Relaxed structures: Ba2AgSi3

A uniaxial stress strained Ba2AgSi3 along [001]. Positive strain is tensile. The atoms and the rest of the lattice relaxed, so that the only stress is the imposed one.

Ba2AgSi3 (Fddd), -2.4% uniaxial strain along [001], relaxed in PBE (VASP):
{"group": "Fddd", "origin": 2, "cell": {"a": 8.681, "b": 15.051, "c": 19.368}, "sites": [["Ag", "16f", 0.125, 0.2919, 0.125], ["Ba", "16g", 0.125, 0.125, 0.0007], ["Ba", "16g", 0.125, 0.125, 0.4994], ["Si", "16f", 0.125, 0.284, 0.625], ["Si", "32h", 0.1131, 0.2956, 0.8788]]}

Ba2AgSi3 (Fddd), -1.2% uniaxial strain along [001], relaxed in PBE (VASP):
{"group": "Fddd", "origin": 2, "cell": {"a": 8.662, "b": 15.016, "c": 19.606}, "sites": [["Ag", "16f", 0.125, 0.292, 0.125], ["Ba", "16g", 0.125, 0.125, 0.0007], ["Ba", "16g", 0.125, 0.125, 0.5], ["Si", "16f", 0.125, 0.2843, 0.625], ["Si", "32h", 0.1135, 0.2955, 0.8786]]}

Ba2AgSi3 (Fddd), +1.2% uniaxial strain along [001], relaxed in PBE (VASP):
{"group": "Fddd", "origin": 2, "cell": {"a": 8.627, "b": 14.957, "c": 20.082}, "sites": [["Ag", "16f", 0.125, 0.292, 0.125], ["Ba", "16g", 0.125, 0.125, 0.0007], ["Ba", "16g", 0.125, 0.125, 0.5011], ["Si", "16f", 0.125, 0.2848, 0.625], ["Si", "32h", 0.1143, 0.2952, 0.8782]]}

Ba2AgSi3 (Fddd), +2.4% uniaxial strain along [001], relaxed in PBE (VASP):
{"group": "Fddd", "origin": 2, "cell": {"a": 8.61, "b": 14.932, "c": 20.32}, "sites": [["Ag", "16f", 0.125, 0.2921, 0.125], ["Ba", "16g", 0.125, 0.125, 0.0007], ["Ba", "16g", 0.125, 0.125, 0.5017], ["Si", "16f", 0.125, 0.2851, 0.625], ["Si", "32h", 0.1147, 0.2951, 0.878]]}

Ba2AgSi3 (Fddd), +2.4% uniaxial strain along [001], other dimensions held, relaxed in PBE (VASP):
{"group": "Fddd", "origin": 2, "cell": {"a": 8.644, "b": 14.985, "c": 20.32}, "sites": [["Ag", "16f", 0.125, 0.2921, 0.125], ["Ba", "16g", 0.125, 0.125, 0.0007], ["Ba", "16g", 0.125, 0.125, 0.5016], ["Si", "16f", 0.125, 0.2849, 0.625], ["Si", "32h", 0.1144, 0.2952, 0.8781]]}
